Relaxed structures: MoN

A uniaxial stress strained MoN along [0001]. Positive strain is tensile. The atoms and the rest of the lattice relaxed, so that the only stress is the imposed one.

MoN (P63/mmc), +0.75% uniaxial strain along [0001], relaxed in PBEsol (GPAW):
{"group": "P6_3/mmc", "cell": {"a": 2.821, "c": 5.683}, "sites": [["Mo", "2a", 0, 0, 0], ["N", "2d", "1/3", "2/3", 0.75]]}

MoN (P63/mmc), +1.5% uniaxial strain along [0001], relaxed in PBEsol (GPAW):
{"group": "P6_3/mmc", "cell": {"a": 2.815, "c": 5.725}, "sites": [["Mo", "2a", 0, 0, 0], ["N", "2d", "1/3", "2/3", 0.75]]}

MoN (P63/mmc), +2.25% uniaxial strain along [0001], relaxed in PBEsol (GPAW):
{"group": "P6_3/mmc", "cell": {"a": 2.81, "c": 5.767}, "sites": [["Mo", "2a", 0, 0, 0], ["N", "2d", "1/3", "2/3", 0.75]]}

MoN (P63/mmc), +2.25% uniaxial strain along [0001], other dimensions held, relaxed in PBEsol (GPAW):
{"group": "P6_3/mmc", "cell": {"a": 2.826, "c": 5.767}, "sites": [["Mo", "2a", 0, 0, 0], ["N", "2d", "1/3", "2/3", 0.75]]}
